Relaxed structures: Y3Ni2Ag3

Biaxial strain was applied to Y3Ni2Ag3 in the (0001) plane. Positive strain is tensile. Indices refer to the conventional cell of the ordered crystal (P-62m). The atoms and the rest of the lattice relaxed, so that the only stress is the imposed one.

Y3Ni2Ag3 (P-62m), relaxed in r2SCAN (VASP):
{"group": "P-62m", "cell": {"a": 7.183, "c": 3.635}, "sites": [["Ag", "3g", 0, 0.767, 0.5], ["Ni", "2d", "1/3", "2/3", 0.5], ["Y", "3f", 0, 0.4137, 0]]}

Y3Ni2Ag3 (P-62m), -2% biaxial strain in the (0001) plane, relaxed in r2SCAN (VASP):
{"group": "P-62m", "cell": {"a": 7.04, "c": 3.725}, "sites": [["Ag", "3g", 0, 0.7645, 0.5], ["Ni", "2d", "1/3", "2/3", 0.5], ["Y", "3f", 0, 0.4089, 0]]}

Y3Ni2Ag3 (P-62m), -2% biaxial strain in the (0001) plane, relaxed in PBEsol (GPAW):
{"group": "P-62m", "cell": {"a": 6.943, "c": 3.7}, "sites": [["Ag", "3g", 0, 0.7641, 0.5], ["Ni", "2d", "1/3", "2/3", 0.5], ["Y", "3f", 0, 0.4072, 0]]}

Y3Ni2Ag3 (P-62m), -1% biaxial strain in the (0001) plane, relaxed in r2SCAN (VASP):
{"group": "P-62m", "cell": {"a": 7.112, "c": 3.677}, "sites": [["Ag", "3g", 0, 0.7658, 0.5], ["Ni", "2d", "1/3", "2/3", 0.5], ["Y", "3f", 0, 0.4115, 0]]}

Y3Ni2Ag3 (P-62m), -1% biaxial strain in the (0001) plane, relaxed in PBEsol (GPAW):
{"group": "P-62m", "cell": {"a": 7.013, "c": 3.647}, "sites": [["Ag", "3g", 0, 0.7653, 0.5], ["Ni", "2d", "1/3", "2/3", 0.5], ["Y", "3f", 0, 0.4098, 0]]}

Y3Ni2Ag3 (P-62m), +1% biaxial strain in the (0001) plane, relaxed in r2SCAN (VASP):
{"group": "P-62m", "cell": {"a": 7.256, "c": 3.593}, "sites": [["Ag", "3g", 0, 0.768, 0.5], ["Ni", "2d", "1/3", "2/3", 0.5], ["Y", "3f", 0, 0.4155, 0]]}

Y3Ni2Ag3 (P-62m), +1% biaxial strain in the (0001) plane, relaxed in PBEsol (GPAW):
{"group": "P-62m", "cell": {"a": 7.155, "c": 3.562}, "sites": [["Ag", "3g", 0, 0.7673, 0.5], ["Ni", "2d", "1/3", "2/3", 0.5], ["Y", "3f", 0, 0.4136, 0]]}

Y3Ni2Ag3 (P-62m), +2% biaxial strain in the (0001) plane, relaxed in r2SCAN (VASP):
{"group": "P-62m", "cell": {"a": 7.328, "c": 3.552}, "sites": [["Ag", "3g", 0, 0.7689, 0.5], ["Ni", "2d", "1/3", "2/3", 0.5], ["Y", "3f", 0, 0.4172, 0]]}

Y3Ni2Ag3 (P-62m), +2% biaxial strain in the (0001) plane, relaxed in PBEsol (GPAW):
{"group": "P-62m", "cell": {"a": 7.226, "c": 3.521}, "sites": [["Ag", "3g", 0, 0.7682, 0.5], ["Ni", "2d", "1/3", "2/3", 0.5], ["Y", "3f", 0, 0.4151, 0]]}

Y3Ni2Ag3 (P-62m), +2% biaxial strain in the (0001) plane, other dimensions held, relaxed in r2SCAN (VASP):
{"group": "P-62m", "cell": {"a": 7.328, "c": 3.634}, "sites": [["Ag", "3g", 0, 0.7669, 0.5], ["Ni", "2d", "1/3", "2/3", 0.5], ["Y", "3f", 0, 0.4166, 0]]}

Y3Ni2Ag3 (P-62m), +2% biaxial strain in the (0001) plane, other dimensions held, relaxed in PBEsol (GPAW):
{"group": "P-62m", "cell": {"a": 7.226, "c": 3.603}, "sites": [["Ag", "3g", 0, 0.7664, 0.5], ["Ni", "2d", "1/3", "2/3", 0.5], ["Y", "3f", 0, 0.4146, 0]]}
